Relaxed structures: PbCdS2

In PbCdS2, every Cd atom was replaced by Mg, Zn or Hg. Each began in the structure of PbCdS2, and the atoms and the lattice relaxed within its symmetry.

PbMgS2 (Cm), unstable to distortion according to a learned potential, relaxed in rev-vdW-DF2 (VASP):
{"group": "Cm", "cell": {"a": 11.917, "b": 3.918, "c": 4.093, "beta": 90.09}, "sites": [["Mg", "2a", 0.3506, 0.5, 0.1812], ["Pb", "2a", 0.1276, 0, 0.7638], ["S", "2a", 0.1514, 0.5, 0.2722], ["S", "2a", 0.3704, 0, 0.7828]]}

PbZnS2 (Cm), held on the lattice of PbCdS2, relaxed in rev-vdW-DF2 (VASP):
{"group": "Cm", "cell": {"a": 11.756, "b": 3.933, "c": 4.125, "beta": 90.11}, "sites": [["Pb", "2a", 0.1133, 0, 0.7922], ["S", "2a", 0.162, 0.5, 0.3033], ["S", "2a", 0.3872, 0, 0.8241], ["Zn", "2a", 0.3375, 0.5, 0.0804]]}
